Relaxed structures: SrCu3Ge2

Films of SrCu3Ge2 with (100) faces were cut to different thicknesses. Each has the bulk's composition, and bare surfaces. Indices refer to the conventional cell of the ordered crystal (C2/m). The in-plane lattice was held at the bulk's, and all atoms relaxed.

The (100) surface of SrCu3Ge2 (C2/m), 7.1 Å film, relaxed in r2SCAN:
12
Lattice="4.0725 0 0 0 7.2534 0 0 0 18.3339" pbc="T T F"
Ge 2.036 6.764 6.504
Cu 0 5.445 6.729
Sr 2.036 2.76 6.949
Cu 0 0.198 8.001
Cu 2.036 5.696 8.745
Ge 0 4.397 8.845
Ge 0 2.04 9.489
Cu 2.036 0.74 9.589
Cu 0 6.238 10.332
Sr 2.036 3.677 11.385
Cu 0 0.992 11.605
Ge 2.036 6.926 11.83

The (100) surface of SrCu3Ge2 (C2/m), 7.1 Å film, relaxed in PBEsol:
12
Lattice="4.0337 0 0 0 7.2232 0 0 0 18.3339" pbc="T T F"
Ge 2.017 6.76 6.527
Cu 0 5.408 6.713
Sr 2.017 2.752 6.973
Cu 0 0.187 8.007
Ge 0 4.382 8.835
Cu 2.017 5.674 8.768
Ge 0 2.028 9.499
Cu 2.017 0.736 9.566
Cu 0 6.222 10.327
Sr 2.017 3.658 11.361
Cu 0 1.002 11.621
Ge 2.017 6.873 11.807

The (100) surface of SrCu3Ge2 (C2/m), 14.2 Å film, relaxed in r2SCAN:
24
Lattice="4.0725 0 0 0 7.2534 0 0 0 25.4309" pbc="T T F"
Cu 0 5.3 6.397
Ge 2.036 6.412 6.599
Sr 2.036 2.722 6.951
Cu 0 0.094 7.881
Ge 0 4.565 8.713
Cu 2.036 5.828 8.999
Ge 0 2.041 9.375
Cu 2.036 0.892 9.718
Cu 0 6.404 10.389
Sr 2.036 3.663 11.334
Cu 0 1.145 11.824
Ge 2.036 6.85 11.773
Cu 2.036 1.257 13.607
Ge 0 2.805 13.658
Sr 0 5.992 14.097
Cu 2.036 3.251 15.042
Cu 0 1.509 15.713
Ge 2.036 0.361 16.056
Cu 0 3.827 16.431
Ge 2.036 5.09 16.718
Cu 2.036 2.307 17.55
Sr 0 6.933 18.48
Ge 0 3.243 18.832
Cu 2.036 4.355 19.034

The (100) surface of SrCu3Ge2 (C2/m), 14.2 Å film, relaxed in PBEsol:
24
Lattice="4.0337 0 0 0 7.2232 0 0 0 25.4309" pbc="T T F"
Cu 0 5.224 6.421
Ge 2.017 6.368 6.657
Sr 2.017 2.684 6.999
Cu 0 0.06 7.934
Ge 0 4.518 8.737
Cu 2.017 5.767 9.042
Ge 0 2.017 9.412
Cu 2.017 0.852 9.718
Cu 0 6.351 10.422
Sr 2.017 3.632 11.346
Cu 0 1.149 11.826
Ge 2.017 6.806 11.791
Cu 2.017 1.242 13.605
Ge 0 2.809 13.64
Sr 0 5.983 14.085
Cu 2.017 3.264 15.009
Cu 0 1.539 15.712
Ge 2.017 0.375 16.019
Cu 0 3.848 16.389
Ge 2.017 5.097 16.694
Cu 2.017 2.331 17.497
Sr 0 6.931 18.432
Ge 0 3.246 18.774
Cu 2.017 4.391 19.01

The (100) surface of SrCu3Ge2 (C2/m), 21.3 Å film, relaxed in r2SCAN:
36
Lattice="4.0725 0 0 0 7.2534 0 0 0 32.5279" pbc="T T F"
Ge 2.036 6.687 6.386
Cu 0 5.419 6.585
Sr 2.036 2.765 6.903
Cu 0 0.194 7.891
Cu 2.036 5.768 8.694
Ge 0 4.503 8.787
Ge 0 2.04 9.426
Cu 2.036 0.798 9.536
Cu 0 6.406 10.32
Sr 2.036 3.695 11.293
Ge 2.036 6.906 11.727
Cu 0 1.16 11.781
Cu 2.036 1.277 13.556
Ge 0 2.774 13.64
Sr 0 6.007 14.083
Cu 2.036 3.278 15.038
Cu 0 1.664 15.84
Ge 2.036 0.441 15.94
Ge 2.036 5.18 16.588
Cu 0 3.956 16.687
Cu 2.036 2.342 17.49
Sr 0 6.867 18.445
Ge 0 2.846 18.888
Cu 2.036 4.343 18.972
Cu 0 4.46 20.747
Ge 2.036 5.967 20.801
Sr 2.036 1.925 21.234
Cu 0 6.468 22.208
Cu 2.036 4.822 22.992
Ge 0 3.58 23.102
Ge 0 1.117 23.741
Cu 2.036 7.106 23.834
Cu 0 5.427 24.637
Sr 2.036 2.855 25.625
Cu 0 0.201 25.943
Ge 2.036 6.187 26.142

The (100) surface of SrCu3Ge2 (C2/m), 21.3 Å film, relaxed in PBEsol:
36
Lattice="4.0337 0 0 0 7.2232 0 0 0 32.5279" pbc="T T F"
Ge 2.017 6.67 6.481
Cu 0 5.354 6.68
Sr 2.017 2.729 6.994
Cu 0 0.172 7.969
Cu 2.017 5.704 8.767
Ge 0 4.438 8.871
Ge 0 2.004 9.51
Cu 2.017 0.753 9.583
Cu 0 6.346 10.38
Sr 2.017 3.659 11.353
Cu 0 1.144 11.833
Ge 2.017 6.844 11.776
Cu 2.017 1.249 13.589
Ge 0 2.77 13.667
Sr 0 5.972 14.101
Cu 2.017 3.276 15.048
Ge 2.017 0.423 15.938
Cu 0 1.657 15.861
Ge 2.017 5.174 16.59
Cu 0 3.94 16.667
Cu 2.017 2.321 17.48
Sr 0 6.847 18.427
Ge 0 2.827 18.861
Cu 2.017 4.348 18.938
Cu 0 4.453 20.694
Ge 2.017 5.976 20.752
Sr 2.017 1.937 21.174
Cu 0 6.474 22.148
Cu 2.017 4.843 22.945
Ge 0 3.593 23.018
Ge 0 1.159 23.656
Cu 2.017 7.116 23.761
Cu 0 5.425 24.559
Sr 2.017 2.868 25.533
Cu 0 0.243 25.848
Ge 2.017 6.15 26.047
